Magnetic moments of Sm2CoGe2 (C2/m)

The starting structure is Materials Project mp-1079047.

VASP relaxed the atoms and the lattice in PBE, with PBE PAW potentials (Co, Ge_d, Sm_3), a 520 eV cutoff, Gaussian smearing of 0.1 eV and 7×7×3 k-points along the computed cell's own vectors. The spins are collinear and spin–orbit coupling is left out, so no moment has an orbital part. An atom's moment is the part within a sphere round it, so the atoms' moments needn't add up to the cell's. In a test, a search of spin orders like the one below ended with antiparallel spins for three in four known antiferromagnets, and with parallel ones for seven in eight ferromagnets.

Computing times, on virtual CPUs of a shared Intel Xeon server
Method | k-points | Work | Runs | Total CPU time
PBE (VASP) | 7×7×3 | 1 cell of 10 atoms, relaxed | 6 | 16 h
A total includes any relaxation, mostly from another method's geometry, and further runs for band edges, spin states, other properties or references, whose cells and meshes can differ.

The 4f electrons of Sm are frozen in the core, as in Sm³⁺, so no computed moment includes theirs. By Hund's rules the free ion has 0.71 μB, from spin and orbit together, and a crystal's field can lower that. The PBE formation energy is against the pure elements, each relaxed by the same method, and has no fitted corrections. In a test on known compounds, such values lay typically 0.05 eV per atom from measured enthalpies, and over 0.18 in one case of ten. It doesn't show whether the crystal is stable against other compounds.

The crystal is monoclinic, C2/m (No. 12), with a = 10.845 Å, b = 4.260 Å, c = 10.417 Å, β = 119.2°. These and the sites are of the conventional cell, and the computed one has 10 atoms.

Element | Site | Position | Spin moment in PBE, without the 4f electrons of Sm (μB)
Co | 4i | 0.2770, 0, 0.6264 | 0.43
Ge | 4i | 0.4907, 0, 0.1306 | 0.00
Ge | 4i | 0.3400, 0, 0.4294 | 0.01
Sm | 4i | 0.1833, 0, 0.1062 | 0.04
Sm | 4i | 0.0011, 0, 0.3328 | 0.01

Net spin moment of the 10-atom cell, without the 4f electrons of Sm: PBE gives 1.14 μB
Formation energy: PBE gives −0.700 eV/atom
Volume: PBE gives 21.00 Å³ per atom

In PBE the state given has parallel spins, and no gap or one of under 0.1 eV. Its spins started with sizes of 2.5 μB on Co. The crystal was first relaxed from a start with parallel spins, and two other patterns of signs were then tried at that geometry. The first state is the one given. The nearest other had antiparallel spins that cancel, and lay within 1 meV per atom of Co of it, above or below. So small a difference leaves the true order open. The relaxation kept the symmetry of the atoms and their starting spins. Any distortions of under 0.02 Å were then averaged out.